Relaxed structures: TiO2

A uniaxial stress strained TiO2 along [001]. Positive strain is tensile. The atoms and the rest of the lattice relaxed, so that the only stress is the imposed one.

TiO2 (Pbcn), +0.5% uniaxial strain along [001], relaxed in PBEsol:
{"group": "Pbcn", "cell": {"a": 4.528, "b": 5.488, "c": 4.903}, "sites": [["O", "8d", 0.2283, 0.1188, 0.0811], ["Ti", "4c", 0, 0.1741, 0.75]]}

TiO2 (Pbcn), +1% uniaxial strain along [001], relaxed in PBEsol:
{"group": "Pbcn", "cell": {"a": 4.519, "b": 5.482, "c": 4.928}, "sites": [["O", "8d", 0.2282, 0.1193, 0.081], ["Ti", "4c", 0, 0.1732, 0.75]]}

TiO2 (Pbcn), +1% uniaxial strain along [001], other dimensions held, relaxed in PBEsol:
{"group": "Pbcn", "cell": {"a": 4.538, "b": 5.495, "c": 4.928}, "sites": [["O", "8d", 0.2278, 0.1197, 0.0812], ["Ti", "4c", 0, 0.1738, 0.75]]}
